Relaxed structures: Ga2Al2AsSb3

In Ga2Al2AsSb3, one Ga atom in 8 was replaced by Zn or In. All runs used one cell of 32 atoms, in which the atoms and the lattice relaxed.

Ga2Al2AsSb3 (P-4m2), relaxed in r2SCAN (our DFT code):
{"group": "P-4m2", "cell": {"a": 4.276, "c": 12.074}, "sites": [["Al", "2g", 0, 0.5, 0.8696], ["As", "1d", 0, 0, 0.5], ["Ga", "2g", 0, 0.5, 0.3885], ["Sb", "1a", 0, 0, 0], ["Sb", "2f", 0.5, 0.5, 0.2602]]}

Ga2Al2AsSb3 (P-4m2), relaxed in BEEF-vdW (VASP):
{"group": "P-4m2", "cell": {"a": 4.346, "c": 12.256}, "sites": [["Al", "2g", 0, 0.5, 0.8706], ["As", "1d", 0, 0, 0.5], ["Ga", "2g", 0, 0.5, 0.3872], ["Sb", "1a", 0, 0, 0], ["Sb", "2f", 0.5, 0.5, 0.2581]]}

Zn substituting for Ga in Ga2Al2AsSb3 (P-4m2), 1 in 8, relaxed in r2SCAN (our DFT code):
32
Lattice="0 8.4784 0 -8.54 0 0 4.27 4.2392 12.1605" pbc="T T T"
Sb -8.528 8.478 0.018
Sb -4.282 8.478 0.018
Al -6.405 4.239 1.598
Al -2.135 4.239 1.553
Al -6.405 8.478 1.612
Al -2.135 8.478 1.583
Sb -2.135 2.134 3.15
Sb -2.135 6.344 3.15
Sb -6.405 2.123 3.191
Sb -6.405 6.355 3.191
Ga -4.253 2.098 4.738
Ga -0.017 2.098 4.738
Ga -4.253 6.38 4.738
Ga -0.017 6.38 4.738
As -4.269 4.239 6.085
As -0.001 4.239 6.085
As -4.268 8.478 6.098
As -0.002 8.478 6.098
Ga -2.135 4.239 7.438
Ga 2.135 4.239 7.447
Ga -2.135 8.478 7.387
Zn 2.135 8.478 7.37
Sb -2.135 6.369 8.991
Sb 2.135 6.394 9.004
Sb -2.135 10.587 8.991
Sb 2.135 10.563 9.004
Al -4.275 6.347 10.562
Al 0.005 6.347 10.562
Al -4.275 10.61 10.562
Al 0.005 10.61 10.562
Sb -4.257 8.478 12.153
Sb -0.013 8.478 12.153

Zn substituting for Ga in Ga2Al2AsSb3 (P-4m2), 1 in 8, relaxed in PBEsol (our DFT code):
32
Lattice="0 8.4558 0 -8.506 0 0 4.253 4.2279 12.1184" pbc="T T T"
Sb -8.494 8.456 0.017
Sb -4.265 8.456 0.017
Al -2.127 4.228 1.544
Al -6.38 4.228 1.593
Al -6.38 8.456 1.609
Al -2.127 8.456 1.581
Sb -2.127 2.13 3.142
Sb -2.127 6.325 3.142
Sb -6.38 2.118 3.185
Sb -6.38 6.337 3.185
Ga -4.234 2.093 4.727
Ga -0.019 2.093 4.727
Ga -4.234 6.362 4.727
Ga -0.019 6.362 4.727
As -4.254 4.228 6.066
As 0.001 4.228 6.066
As -4.258 8.456 6.083
As 0.005 8.456 6.083
Zn 2.127 8.456 7.345
Ga -2.127 4.228 7.408
Ga 2.127 4.228 7.431
Ga -2.127 8.456 7.362
Sb -2.127 6.352 8.957
Sb 2.127 6.387 8.956
Sb 2.127 10.524 8.956
Sb -2.127 10.56 8.957
Al -4.263 6.328 10.522
Al 0.01 6.328 10.522
Al -4.263 10.584 10.522
Al 0.01 10.584 10.522
Sb -4.238 8.456 12.106
Sb -0.015 8.456 12.106

Zn substituting for Ga in Ga2Al2AsSb3 (P-4m2), 1 in 8, relaxed in BEEF-vdW (VASP):
32
Lattice="0 8.6099 0 -8.6868 0 0 4.3434 4.3049 12.3484" pbc="T T T"
Sb -8.675 8.61 0.02
Sb -4.355 8.61 0.02
Al -6.515 4.305 1.611
Al -2.172 4.305 1.567
Al -6.515 8.61 1.625
Al -2.172 8.61 1.597
Sb -6.515 2.156 3.215
Sb -2.172 2.167 3.175
Sb -2.172 6.443 3.175
Sb -6.515 6.454 3.215
Ga -4.327 2.132 4.793
Ga -0.016 2.132 4.793
Ga -4.327 6.478 4.793
Ga -0.016 6.478 4.793
As -4.341 4.305 6.18
As -0.003 4.305 6.18
As -4.341 8.61 6.188
As -0.003 8.61 6.188
Ga -2.172 8.61 7.509
Zn 2.172 8.61 7.481
Ga -2.172 4.305 7.574
Ga 2.172 4.305 7.572
Sb -2.172 6.472 9.155
Sb 2.172 6.498 9.175
Sb -2.172 10.748 9.155
Sb 2.172 10.722 9.175
Al -4.346 6.446 10.74
Al 0.002 6.446 10.74
Al -4.346 10.773 10.74
Al 0.002 10.773 10.74
Sb -4.33 8.61 12.346
Sb -0.013 8.61 12.346

In substituting for Ga in Ga2Al2AsSb3 (P-4m2), 1 in 8, relaxed in r2SCAN (our DFT code):
32
Lattice="0 8.5865 0 -8.5945 0 0 4.2972 4.2932 12.1186" pbc="T T T"
Sb -8.567 8.586 0.04
Sb -4.324 8.586 0.04
Al -2.149 4.293 1.524
Al -6.446 4.293 1.586
Al -6.446 8.586 1.632
Al -2.149 8.586 1.576
Sb -2.149 2.172 3.108
Sb -2.149 6.415 3.108
Sb -6.446 2.157 3.174
Sb -6.446 6.429 3.174
Ga -4.27 2.168 4.684
Ga -0.027 2.168 4.684
Ga -4.27 6.418 4.684
Ga -0.027 6.418 4.684
As -4.201 8.586 5.98
As -0.096 8.586 5.98
As -4.291 4.293 6.064
As -0.007 4.293 6.064
Ga -2.149 4.293 7.416
Ga 2.149 4.293 7.414
Ga -2.149 8.586 7.394
In 2.149 8.586 7.408
Sb -2.149 6.442 8.958
Sb -2.149 10.731 8.958
Sb 2.149 6.35 9.055
Sb 2.149 10.823 9.055
Al -4.27 6.418 10.562
Al -0.027 6.418 10.562
Al -4.27 10.755 10.562
Al -0.027 10.755 10.562
Sb -4.28 8.586 12.104
Sb -0.017 8.586 12.104

In substituting for Ga in Ga2Al2AsSb3 (P-4m2), 1 in 8, relaxed in PBEsol (our DFT code):
32
Lattice="0 8.562 0 -8.5701 0 0 4.285 4.281 12.0736" pbc="T T T"
Sb -8.542 8.562 0.042
Sb -4.313 8.562 0.042
Al -2.143 4.281 1.515
Al -6.428 4.281 1.581
Al -6.428 8.562 1.631
Al -2.143 8.562 1.571
Sb -2.143 2.166 3.099
Sb -2.143 6.396 3.099
Sb -6.428 2.153 3.167
Sb -6.428 6.409 3.167
Ga -4.258 2.163 4.669
Ga -0.027 2.163 4.669
Ga -4.258 6.399 4.669
Ga -0.027 6.399 4.669
As -4.278 4.281 6.041
As -0.007 4.281 6.041
As -4.192 8.562 5.958
As -0.093 8.562 5.958
Ga -2.143 4.281 7.385
Ga 2.143 4.281 7.381
Ga -2.143 8.562 7.364
In 2.143 8.562 7.383
Sb -2.143 6.424 8.92
Sb -2.143 10.7 8.92
Sb 2.143 6.33 9.02
Sb 2.143 10.794 9.02
Al -4.256 6.399 10.521
Al -0.029 6.399 10.521
Al -4.256 10.725 10.521
Al -0.029 10.725 10.521
Sb -4.267 8.562 12.057
Sb -0.018 8.562 12.057

In substituting for Ga in Ga2Al2AsSb3 (P-4m2), 1 in 8, relaxed in BEEF-vdW (VASP):
32
Lattice="0 8.728 0 -8.7323 0 0 4.3662 4.364 12.3008" pbc="T T T"
Sb -8.707 8.728 0.038
Sb -4.391 8.728 0.038
Al -2.183 4.364 1.54
Al -6.549 4.364 1.597
Al -6.549 8.728 1.64
Al -2.183 8.728 1.589
Sb -2.183 2.205 3.134
Sb -2.183 6.523 3.134
Sb -6.549 2.191 3.193
Sb -6.549 6.537 3.193
Ga -4.343 2.2 4.74
Ga -0.023 2.2 4.74
Ga -4.343 6.528 4.74
Ga -0.023 6.528 4.74
As -4.271 8.728 6.073
As -0.095 8.728 6.073
As -4.361 4.364 6.154
As -0.006 4.364 6.154
Ga -2.183 4.364 7.542
Ga 2.183 4.364 7.543
Ga -2.183 8.728 7.522
In 2.183 8.728 7.535
Sb -2.183 6.548 9.117
Sb -2.183 10.908 9.117
Sb 2.183 6.458 9.214
Sb 2.183 10.998 9.214
Al -4.34 6.525 10.731
Al -0.027 6.525 10.731
Al -4.34 10.931 10.731
Al -0.027 10.931 10.731
Sb -4.351 8.728 12.287
Sb -0.015 8.728 12.287
